Relaxed structures: BiSb3S2Te4

In BiSb3S2Te4, one S atom in 6 (next to 3 Bi) was replaced by N, P or Se. All runs used one cell of 30 atoms, in which the atoms and the lattice relaxed.

BiSb3S2Te4 (Cm), relaxed in PBE+D3(BJ):
{"group": "Cm", "cell": {"a": 7.234, "b": 4.18, "c": 19.381, "beta": 97.21}, "sites": [["Bi", "2a", 0.2037, 0, 0.6098], ["S", "2a", 0.3932, 0, 0.1779], ["S", "2a", 0.3947, 0.5, 0.6822], ["Sb", "2a", 0.2039, 0.5, 0.1104], ["Sb", "2a", 0.2977, 0.5, 0.394], ["Sb", "2a", 0.2997, 0, 0.9003], ["Te", "2a", 0.0009, 0.5, 0.5023], ["Te", "2a", 0.0031, 0, 0.0089], ["Te", "2a", 0.1007, 0, 0.3042], ["Te", "2a", 0.1025, 0.5, 0.8099]]}

N substituting for S (next to 3 Bi) in BiSb3S2Te4 (Cm), 1 in 6, relaxed in PBE+D3(BJ):
30
Lattice="0.0028 7.1289 0.0006 -6.1724 -3.5669 0.0006 -2.059 1.1888 19.4527" pbc="T T T"
Sb -6.178 1.179 2.018
Sb -2.054 1.197 2.018
Sb -4.099 4.743 2.02
Te -6.194 -1.178 3.782
Te -4.086 2.387 3.783
Te -2.052 5.91 3.783
S -4.116 0.001 6.116
S -6.173 3.562 6.116
N -2.061 3.567 6.57
Bi -6.399 1.059 7.405
Bi -2.061 1.449 7.404
Bi -3.893 4.624 7.406
Te -6.107 -1.228 9.658
Te -4.181 2.337 9.657
Te -2.056 6.018 9.657
Sb -2.055 3.564 11.544
Sb -4.114 -0.001 11.746
Sb -6.17 3.562 11.746
Te -6.213 1.159 13.457
Te -2.055 1.238 13.456
Te -4.069 4.726 13.461
S -6.202 -1.173 16.03
S -4.12 2.343 16.025
S -2.031 5.962 16.025
Sb -4.115 0.023 17.356
Sb -6.191 3.55 17.357
Sb -2.038 3.553 17.361
Te -6.173 1.187 19.323
Te -2.059 1.189 19.322
Te -4.116 4.753 19.382

P substituting for S (next to 3 Bi) in BiSb3S2Te4 (Cm), 1 in 6, relaxed in PBE+D3(BJ):
30
Lattice="0.0437 7.2202 -0.0089 -6.231 -3.6479 -0.0089 -2.0218 1.1673 19.2133" pbc="T T T"
Sb -6.218 1.165 1.973
Sb -2.07 1.205 1.982
Sb -4.107 4.786 1.978
Te -6.273 -1.208 3.75
Te -4.126 2.398 3.722
Te -2.048 5.997 3.722
P -2.008 3.575 5.873
S -4.102 -0.041 6.045
S -6.155 3.548 6.036
Bi -6.253 1.108 7.403
Bi -2.038 1.264 7.412
Bi -4.029 4.741 7.393
Te -6.193 -1.255 9.553
Te -4.103 2.37 9.56
Te -2.012 5.991 9.56
Sb -2.038 3.592 11.527
Sb -4.124 -0.021 11.641
Sb -6.183 3.557 11.632
Te -6.211 1.155 13.353
Te -2.058 1.204 13.362
Te -4.101 4.783 13.358
S -6.196 -1.253 15.769
S -4.056 2.296 15.794
S -1.925 5.987 15.794
Sb -4.08 -0.034 17.118
Sb -6.15 3.525 17.109
Sb -1.974 3.555 17.111
Te -6.154 1.14 19.058
Te -2.017 1.162 19.067
Te -4.076 4.768 19.107

Se substituting for S (next to 3 Bi) in BiSb3S2Te4 (Cm), 1 in 6, relaxed in PBE+D3(BJ):
30
Lattice="0.0028 7.2502 0.0022 -6.2775 -3.6275 0.0022 -2.1016 1.2134 19.3003" pbc="T T T"
Sb -6.276 1.204 1.899
Sb -2.091 1.209 1.897
Sb -4.18 4.831 1.898
Te -6.262 -1.219 3.636
Te -4.192 2.407 3.635
Te -2.087 6.053 3.635
Se -2.097 3.628 6.021
S -4.191 0.003 6.168
S -6.282 3.627 6.17
Bi -6.249 1.229 7.573
Bi -2.098 1.174 7.571
Bi -4.221 4.854 7.572
Te -6.298 -1.198 9.64
Te -4.171 2.429 9.64
Te -2.096 6.024 9.64
Sb -4.187 0.001 11.707
Sb -6.278 3.624 11.709
Sb -2.093 3.626 11.727
Te -6.271 1.21 13.442
Te -2.093 1.202 13.44
Te -4.19 4.836 13.436
S -6.286 -1.205 15.872
S -4.195 2.425 15.873
S -2.104 6.047 15.873
Sb -4.196 0.001 17.164
Sb -6.283 3.632 17.166
Sb -2.107 3.634 17.164
Te -6.287 1.212 19.121
Te -2.103 1.214 19.119
Te -4.192 4.838 19.11
